Orthorhombic RuSn3Pb5 from first principles

This crystal was built from CoSn8 (P-62m) by replacing Co by Ru, then replacing 62.5% of the Sn by Pb in an ordered pattern.

r2SCAN: meta-GGA DFT (our DFT code), gave the structure
HSE06: hybrid DFT (our DFT code), relaxed for itself
PBEsol: plane-wave DFT (our DFT code), relaxed for itself

Computing times, on virtual CPUs of a shared AMD EPYC server
Method | k-points | One run
r2SCAN (our DFT code) | 5×5×8 | 2.1 min on 1 CPU
PBEsol (our DFT code) | 5×5×8 | 78 s on 1 CPU
r2SCAN+SOC (our DFT code) | 5×5×8 | 2.6 min on 2 CPUs
HSE06 (our DFT code) | 5×5×8 | 94 s on 8 CPUs
HISS (our DFT code) | 5×5×8 | 97 s on 8 CPUs
One run is the wall time to compute the 9-atom cell from scratch, at fixed geometry with those k-points, plus any analysis of its bands, orbitals and charges, which differs between methods.

r2SCAN: This metal's shear constants change too much with the k-mesh or smearing to give. HSE06 tends to make a metal's bands too wide and its moments too large, so a GGA is often nearer to measurement. The density of states is a broadened average over interpolated bands, and can be 20% or more from the value at the Fermi level itself.

data_RuSn3Pb5
_symmetry_space_group_name_H-M 'Amm2'
_symmetry_Int_Tables_number 38
_cell_length_a 4.304
_cell_length_b 13.816
_cell_length_c 8.345
_cell_angle_alpha 90
_cell_angle_beta 90
_cell_angle_gamma 90
loop_
_atom_site_label
_atom_site_fract_x
_atom_site_fract_y
_atom_site_fract_z
Ru1 0 0 0.0091
Sn1 0.5 0.1502 0.4904
Pb1 0 0.1806 0.186
Pb2 0 0 0.6527
Pb3 0.5 0.3744 0.3845
Sn2 0.5 0 0.2164

At 0 K, PBEsol finds no imaginary vibration at the zone centre, though the machine-learned potential MACE-MPA-0 finds a vibration that is very soft or unstable. In r2SCAN it is unstable against its elements.

Formation energy (eV/atom): r2SCAN gives 0.076, HSE06 gives 0.069, PBEsol gives 0.046
Volume per atom (Å³): r2SCAN gives 27.57, HSE06 gives 27.21, PBEsol gives 26.60
Bulk modulus (GPa): r2SCAN gives 49, PBEsol gives 53
Density of states within 0.4 eV of E_F (states/eV per atom): r2SCAN gives 0.55, HSE06 gives 0.47, PBEsol gives 0.58
Shear modulus (GPa): PBEsol gives 13
Debye temperature from elasticity (K): PBEsol gives 127

It has no band gap in r2SCAN. It has none in HSE06 or HISS either. VdW-DF2 in the program VASP disagrees on the volume per atom, giving 32.11 Å³.